Relaxed structures: Zr4AuIn3

In Zr4AuIn3, every Zr atom was replaced by Ti or Ta. Each began in the structure of Zr4AuIn3, and the atoms and the lattice relaxed within its symmetry.

Zr4AuIn3 (P4/mmm), relaxed in vdW-DF2 (VASP):
{"group": "P4/mmm", "cell": {"a": 3.243, "c": 17.647}, "sites": [["Au", "1c", 0.5, 0.5, 0], ["In", "1d", 0.5, 0.5, 0.5], ["In", "2h", 0.5, 0.5, 0.243], ["Zr", "2g", 0, 0, 0.1153], ["Zr", "2g", 0, 0, 0.3706]]}

Zr4AuIn3 (P4/mmm), relaxed in optB88-vdW (VASP):
{"group": "P4/mmm", "cell": {"a": 3.15, "c": 17.266}, "sites": [["Au", "1c", 0.5, 0.5, 0], ["In", "1d", 0.5, 0.5, 0.5], ["In", "2h", 0.5, 0.5, 0.243], ["Zr", "2g", 0, 0, 0.1149], ["Zr", "2g", 0, 0, 0.371]]}

Zr4AuIn3 (P4/mmm), relaxed in WC (SIESTA):
{"group": "P4/mmm", "cell": {"a": 3.111, "c": 17.174}, "sites": [["Au", "1c", 0.5, 0.5, 0], ["In", "1d", 0.5, 0.5, 0.5], ["In", "2h", 0.5, 0.5, 0.2427], ["Zr", "2g", 0, 0, 0.114], ["Zr", "2g", 0, 0, 0.371]]}

Ti4AuIn3 (P4/mmm), relaxed in vdW-DF2 (VASP):
{"group": "P4/mmm", "cell": {"a": 3.073, "c": 16.966}, "sites": [["Au", "1c", 0.5, 0.5, 0], ["In", "1d", 0.5, 0.5, 0.5], ["In", "2h", 0.5, 0.5, 0.2431], ["Ti", "2g", 0, 0, 0.1151], ["Ti", "2g", 0, 0, 0.3717]]}

Ti4AuIn3 (P4/mmm), relaxed in optB88-vdW (VASP):
{"group": "P4/mmm", "cell": {"a": 2.992, "c": 16.568}, "sites": [["Au", "1c", 0.5, 0.5, 0], ["In", "1d", 0.5, 0.5, 0.5], ["In", "2h", 0.5, 0.5, 0.243], ["Ti", "2g", 0, 0, 0.1145], ["Ti", "2g", 0, 0, 0.3719]]}

Ti4AuIn3 (P4/mmm), relaxed in HSE06 (our DFT code):
{"group": "P4/mmm", "cell": {"a": 2.953, "c": 16.798}, "sites": [["Au", "1c", 0.5, 0.5, 0], ["In", "1d", 0.5, 0.5, 0.5], ["In", "2h", 0.5, 0.5, 0.2434], ["Ti", "2g", 0, 0, 0.1145], ["Ti", "2g", 0, 0, 0.3735]]}

Ti4AuIn3 (P4/mmm), relaxed in WC (SIESTA):
{"group": "P4/mmm", "cell": {"a": 2.967, "c": 16.432}, "sites": [["Au", "1c", 0.5, 0.5, 0], ["In", "1d", 0.5, 0.5, 0.5], ["In", "2h", 0.5, 0.5, 0.2428], ["Ti", "2g", 0, 0, 0.1139], ["Ti", "2g", 0, 0, 0.3719]]}

Ta4AuIn3 (P4/mmm), relaxed in PBEsol (our DFT code):
{"group": "P4/mmm", "cell": {"a": 2.906, "c": 17.467}, "sites": [["Au", "1c", 0.5, 0.5, 0], ["In", "1d", 0.5, 0.5, 0.5], ["In", "2h", 0.5, 0.5, 0.243], ["Ta", "2g", 0, 0, 0.1161], ["Ta", "2g", 0, 0, 0.3715]]}

Ta4AuIn3 (P4/mmm), relaxed in vdW-DF2 (VASP):
{"group": "P4/mmm", "cell": {"a": 3.01, "c": 18.223}, "sites": [["Au", "1c", 0.5, 0.5, 0], ["In", "1d", 0.5, 0.5, 0.5], ["In", "2h", 0.5, 0.5, 0.2432], ["Ta", "2g", 0, 0, 0.1166], ["Ta", "2g", 0, 0, 0.3717]]}

Ta4AuIn3 (P4/mmm), relaxed in optB88-vdW (VASP):
{"group": "P4/mmm", "cell": {"a": 2.939, "c": 17.713}, "sites": [["Au", "1c", 0.5, 0.5, 0], ["In", "1d", 0.5, 0.5, 0.5], ["In", "2h", 0.5, 0.5, 0.2431], ["Ta", "2g", 0, 0, 0.1162], ["Ta", "2g", 0, 0, 0.3715]]}

Ta4AuIn3 (P4/mmm), relaxed in HSE06 (our DFT code):
{"group": "P4/mmm", "cell": {"a": 2.927, "c": 17.531}, "sites": [["Au", "1c", 0.5, 0.5, 0], ["In", "1d", 0.5, 0.5, 0.5], ["In", "2h", 0.5, 0.5, 0.2431], ["Ta", "2g", 0, 0, 0.1156], ["Ta", "2g", 0, 0, 0.3716]]}

Ti4AuIn3 (P4/mmm), held on the lattice of Zr4AuIn3, relaxed in r2SCAN (our DFT code):
{"group": "P4/mmm", "cell": {"a": 3.141, "c": 17.272}, "sites": [["Au", "1c", 0.5, 0.5, 0], ["In", "1d", 0.5, 0.5, 0.5], ["In", "2h", 0.5, 0.5, 0.2399], ["Ti", "2g", 0, 0, 0.1098], ["Ti", "2g", 0, 0, 0.3707]]}

Ti4AuIn3 (P4/mmm), held on the lattice of Zr4AuIn3, relaxed in PBEsol (our DFT code):
{"group": "P4/mmm", "cell": {"a": 3.108, "c": 17.093}, "sites": [["Au", "1c", 0.5, 0.5, 0], ["In", "1d", 0.5, 0.5, 0.5], ["In", "2h", 0.5, 0.5, 0.2402], ["Ti", "2g", 0, 0, 0.1099], ["Ti", "2g", 0, 0, 0.3707]]}

Ti4AuIn3 (P4/mmm), held on the lattice of Zr4AuIn3, relaxed in vdW-DF2 (VASP):
{"group": "P4/mmm", "cell": {"a": 3.243, "c": 17.649}, "sites": [["Au", "1c", 0.5, 0.5, 0], ["In", "1d", 0.5, 0.5, 0.5], ["In", "2h", 0.5, 0.5, 0.24], ["Ti", "2g", 0, 0, 0.1107], ["Ti", "2g", 0, 0, 0.3697]]}

Ti4AuIn3 (P4/mmm), held on the lattice of Zr4AuIn3, relaxed in optB88-vdW (VASP):
{"group": "P4/mmm", "cell": {"a": 3.15, "c": 17.27}, "sites": [["Au", "1c", 0.5, 0.5, 0], ["In", "1d", 0.5, 0.5, 0.5], ["In", "2h", 0.5, 0.5, 0.24], ["Ti", "2g", 0, 0, 0.1101], ["Ti", "2g", 0, 0, 0.3703]]}

Ti4AuIn3 (P4/mmm), held on the lattice of Zr4AuIn3, relaxed in HSE06 (our DFT code):
{"group": "P4/mmm", "cell": {"a": 3.137, "c": 17.263}, "sites": [["Au", "1c", 0.5, 0.5, 0], ["In", "1d", 0.5, 0.5, 0.5], ["In", "2h", 0.5, 0.5, 0.2397], ["Ti", "2g", 0, 0, 0.11], ["Ti", "2g", 0, 0, 0.371]]}
